Relaxed structures: Ta2W3S8Se2

In Ta2W3S8Se2, one Ta atom in 4 (site 2 of 2) was replaced by V or Sb. All runs used one cell of 30 atoms, in which the atoms and the lattice relaxed.

Ta2W3S8Se2 (P1), relaxed in r2SCAN+D3(BJ):
30
Lattice="-6.2858 1.6288 -0.088 -0.0005 6.5133 0.0002 -2.0388 -1.6286 -13.9821" pbc="T T T"
W -2.053 1.628 -13.962
W -2.053 4.885 -13.962
S -6.664 1.629 -13.409
S -6.665 4.885 -13.409
S -3.487 0 -12.877
S -3.487 3.256 -12.877
Ta -1.67 0 -11.283
Ta -1.67 3.256 -11.283
S -6.285 3.257 -10.527
S -6.285 6.513 -10.527
S -3.019 1.628 -9.987
S -3.019 4.884 -9.987
Ta -1.214 1.628 -8.293
Ta -1.214 4.885 -8.293
S -5.813 1.629 -7.703
S -5.813 4.885 -7.703
S -2.635 0 -7.16
S -2.635 3.256 -7.16
W -0.815 0 -5.568
W -0.816 3.257 -5.568
S -5.445 3.257 -4.982
S -5.446 6.514 -4.981
S -2.215 1.628 -4.457
S -2.215 4.885 -4.457
W -0.43 1.628 -2.862
W -0.43 4.885 -2.862
Se -4.939 1.629 -2.213
Se -4.94 4.886 -2.213
Se -1.925 3.257 -1.648
Se -1.925 6.513 -1.647

Ta2W3S8Se2 (P1), relaxed in rVV10:
30
Lattice="-6.3216 1.6536 -0.1036 -0.0022 6.6058 0.0006 -2.082 -1.6521 -14.1842" pbc="T T T"
W -2.095 1.651 -14.159
W -2.096 4.954 -14.158
S -6.721 1.653 -13.608
S -6.723 4.956 -13.608
S -3.545 -0.001 -13.052
S -3.546 3.302 -13.052
Ta -1.702 0 -11.424
Ta -1.703 3.303 -11.424
S -6.326 3.305 -10.699
S -6.327 6.608 -10.699
S -3.08 1.65 -10.132
S -3.081 4.953 -10.132
Ta -1.242 1.651 -8.425
Ta -1.243 4.954 -8.424
S -5.851 1.653 -7.835
S -5.852 4.956 -7.835
S -2.68 -0.001 -7.268
S -2.681 3.302 -7.268
W -0.833 0 -5.652
W -0.834 3.303 -5.652
S -5.474 3.305 -5.075
S -5.475 6.608 -5.074
S -2.254 1.651 -4.525
S -2.255 4.954 -4.525
W -0.44 1.652 -2.909
W -0.441 4.955 -2.908
Se -4.953 1.654 -2.262
Se -4.954 4.957 -2.261
Se -1.961 3.302 -1.666
Se -1.962 6.605 -1.665

Ta2W3S8Se2 (P1), relaxed in HSE06+D3(BJ):
30
Lattice="-6.0352 1.6032 -0.0987 0.0009 6.4165 -0.0004 -1.9843 -1.6036 -13.7814" pbc="T T T"
W -2 1.605 -13.767
W -1.999 4.813 -13.768
S -6.359 1.603 -13.234
S -6.359 4.812 -13.234
S -3.45 0.001 -12.7
S -3.449 3.209 -12.7
Ta -1.635 0 -11.142
Ta -1.635 3.208 -11.142
S -6 -0.001 -10.389
S -6 3.207 -10.389
S -2.977 1.605 -9.838
S -2.976 4.813 -9.838
Ta -7.21 3.208 -8.268
Ta -7.21 6.416 -8.268
S -5.523 1.603 -7.603
S -5.523 4.812 -7.603
S -2.605 0.001 -7.052
S -2.604 3.209 -7.052
W -6.822 1.603 -5.58
W -6.822 4.812 -5.58
S -5.17 3.207 -4.916
S -5.169 6.416 -4.917
S -2.193 1.605 -4.391
S -2.193 4.813 -4.391
W -0.416 1.604 -2.815
W -0.416 4.813 -2.815
Se -4.683 1.603 -2.194
Se -4.682 4.811 -2.194
Se -1.915 3.209 -1.625
Se -1.915 6.417 -1.625

V substituting for Ta (site 2 of 2) in Ta2W3S8Se2 (P1), 1 in 4, relaxed in r2SCAN+D3(BJ):
30
Lattice="-6.2713 1.6217 -0.0904 -0.0008 6.484 0.0003 -2.0407 -1.6214 -13.913" pbc="T T T"
W -2.049 -1.607 -13.877
W -2.049 1.606 -13.876
S -6.678 1.621 -13.265
S -6.649 4.865 -13.336
S -3.484 3.242 -12.8
S -3.432 -0.001 -12.739
V -1.667 0 -11.217
Ta -1.668 3.242 -11.213
S -6.305 0.049 -10.517
S -6.303 3.194 -10.516
S -2.997 1.571 -9.983
S -3 4.911 -9.984
Ta -1.22 1.617 -8.28
Ta -1.222 4.866 -8.28
S -5.803 1.621 -7.681
S -5.803 4.864 -7.696
S -2.639 -0.001 -7.133
S -2.645 3.242 -7.148
W -0.82 3.242 -5.553
W -0.818 0 -5.54
S -5.432 3.245 -4.967
S -5.434 6.482 -4.96
S -2.22 1.623 -4.436
S -2.217 4.86 -4.43
W -0.431 1.623 -2.844
W -0.43 4.861 -2.834
Se -4.922 1.626 -2.197
Se -4.921 4.859 -2.194
Se -1.927 3.237 -1.616
Se -1.926 6.489 -1.621

V substituting for Ta (site 2 of 2) in Ta2W3S8Se2 (P1), 1 in 4, relaxed in rVV10:
30
Lattice="-6.3094 1.6468 -0.1064 -0.0024 6.5781 0.0006 -2.0852 -1.6452 -14.1213" pbc="T T T"
W -2.093 -1.632 -14.083
W -2.093 1.631 -14.081
S -6.741 1.646 -13.472
S -6.711 4.937 -13.543
S -3.542 3.288 -12.983
S -3.488 -0.001 -12.922
V -1.698 0 -11.358
Ta -1.701 3.289 -11.358
S -6.349 0.05 -10.691
S -6.348 3.244 -10.69
S -3.057 1.595 -10.13
S -3.061 4.981 -10.132
Ta -1.248 1.639 -8.412
Ta -1.251 4.939 -8.412
S -5.843 1.646 -7.816
S -5.845 4.936 -7.83
S -2.69 3.288 -7.258
S -2.685 -0.001 -7.243
W -0.837 -0.001 -5.628
W -0.84 3.289 -5.64
S -5.463 3.294 -5.062
S -5.465 6.578 -5.056
S -2.26 1.646 -4.507
S -2.259 4.93 -4.5
W -0.443 1.646 -2.894
W -0.443 4.932 -2.884
Se -4.938 1.652 -2.249
Se -4.938 4.932 -2.246
Se -1.964 3.284 -1.637
Se -1.963 6.582 -1.641

V substituting for Ta (site 2 of 2) in Ta2W3S8Se2 (P1), 1 in 4, relaxed in HSE06+D3(BJ):
30
Lattice="-6.0335 1.5954 -0.1071 0.0005 6.3833 0.0001 -2.0037 -1.5962 -13.6947" pbc="T T T"
W -2.013 -1.578 -13.658
W -2.012 1.576 -13.656
S -6.398 1.593 -13.076
S -6.368 4.788 -13.15
S -3.465 3.191 -12.603
S -3.413 -0.001 -12.537
V -1.65 -0.001 -11.082
Ta -1.649 3.192 -11.065
S -6.053 0.057 -10.378
S -6.05 3.134 -10.378
S -2.964 1.537 -9.826
S -2.969 4.846 -9.828
Ta -1.192 1.592 -8.143
Ta -1.195 4.791 -8.144
S -5.535 1.594 -7.579
S -5.534 4.788 -7.597
S -2.618 0 -7.011
S -2.625 3.192 -7.029
W -6.829 1.595 -5.554
W -0.798 3.191 -5.46
S -5.174 3.194 -4.902
S -5.175 6.38 -4.895
S -2.204 1.599 -4.36
S -2.201 4.785 -4.354
W -0.42 1.598 -2.792
W -0.419 4.785 -2.781
Se -4.679 1.599 -2.18
Se -4.677 4.782 -2.177
Se -1.92 3.186 -1.584
Se -1.917 6.388 -1.591

Sb substituting for Ta (site 2 of 2) in Ta2W3S8Se2 (P1), 1 in 4, relaxed in r2SCAN+D3(BJ):
30
Lattice="-6.2799 1.6478 -0.1046 0.0016 6.5962 -0.0122 -2.0639 -1.6233 -14.1926" pbc="T T T"
S -6.753 1.698 -13.764
S -6.734 4.98 -13.621
S -3.497 0.051 -13.239
S -3.436 3.335 -13.076
Sb -1.703 -0.009 -11.332
Ta -1.644 3.316 -11.307
S -6.229 3.402 -10.624
S -6.207 6.498 -10.601
S -3.071 1.779 -10.042
S -3.072 4.832 -10.014
Ta -7.492 3.354 -8.467
Ta -7.488 6.545 -8.469
S -5.841 1.656 -7.829
S -5.795 4.946 -7.763
S -2.618 0.01 -7.289
S -2.64 3.3 -7.211
W -0.826 0.008 -5.657
W -0.822 3.304 -5.641
S -5.459 3.295 -5.075
S -5.456 6.612 -5.1
S -2.224 4.966 -4.568
S -2.219 1.649 -4.544
W -0.447 4.967 -2.97
W -0.446 1.655 -2.938
Se -4.948 1.65 -2.328
Se -4.953 4.97 -2.348
Se -1.948 3.326 -1.763
Se -1.948 6.598 -1.753
W -0.031 -0.006 -0.098
W -0.032 3.321 -0.115

Sb substituting for Ta (site 2 of 2) in Ta2W3S8Se2 (P1), 1 in 4, relaxed in rVV10:
30
Lattice="-6.3089 1.6733 -0.1227 0.0011 6.6973 -0.0043 -2.1145 -1.6655 -14.4477" pbc="T T T"
S -6.809 1.692 -14.065
S -6.79 5.031 -13.869
S -3.596 0.018 -13.52
S -3.502 3.361 -13.294
Sb -1.778 -0.001 -11.555
Ta -7.983 5.029 -11.616
S -6.268 3.454 -10.797
S -6.253 6.591 -10.788
S -3.131 1.816 -10.18
S -3.125 4.888 -10.166
Ta -7.547 3.398 -8.628
Ta -7.541 6.65 -8.626
S -5.869 1.678 -7.98
S -5.829 5.02 -7.905
S -2.662 0.004 -7.413
S -2.677 3.349 -7.326
W -0.842 0.004 -5.76
W -0.837 3.349 -5.732
S -5.478 3.34 -5.182
S -5.477 6.709 -5.205
S -2.259 1.667 -4.627
S -2.262 5.036 -4.647
W -0.457 1.671 -3
W -0.459 5.035 -3.027
Se -4.957 1.664 -2.394
Se -4.964 5.04 -2.407
Se -1.983 3.37 -1.795
Se -1.985 6.686 -1.783
W -0.035 3.367 -0.114
W -0.032 6.684 -0.11

Sb substituting for Ta (site 2 of 2) in Ta2W3S8Se2 (P1), 1 in 4, relaxed in HSE06+D3(BJ):
30
Lattice="-6.0382 1.6201 -0.1242 0.002 6.4867 -0.0265 -2.0251 -1.5652 -13.9292" pbc="T T T"
S -6.481 1.726 -13.482
S -6.45 4.95 -13.416
S -3.444 0.108 -12.952
S -3.4 3.333 -12.848
Ta -7.642 4.9 -11.233
Sb -1.68 -0.01 -11.099
S -5.958 3.332 -10.501
S -5.92 6.405 -10.461
S -3.05 1.747 -9.891
S -3.064 4.754 -9.846
Ta -7.224 3.313 -8.353
Ta -7.219 6.428 -8.361
S -5.575 1.633 -7.717
S -5.519 4.866 -7.663
S -2.594 0.017 -7.164
S -2.63 3.249 -7.094
W -0.809 0.013 -5.553
W -0.807 3.261 -5.552
S -5.206 3.251 -5.008
S -5.199 6.511 -5.04
S -2.207 1.634 -4.465
S -2.214 4.893 -4.493
W -0.44 1.645 -2.875
W -0.441 4.899 -2.917
Se -4.703 1.641 -2.307
Se -4.707 4.901 -2.334
Se -1.946 3.287 -1.721
Se -1.944 6.509 -1.72
W -0.027 0.004 -0.087
W -0.028 3.286 -0.111
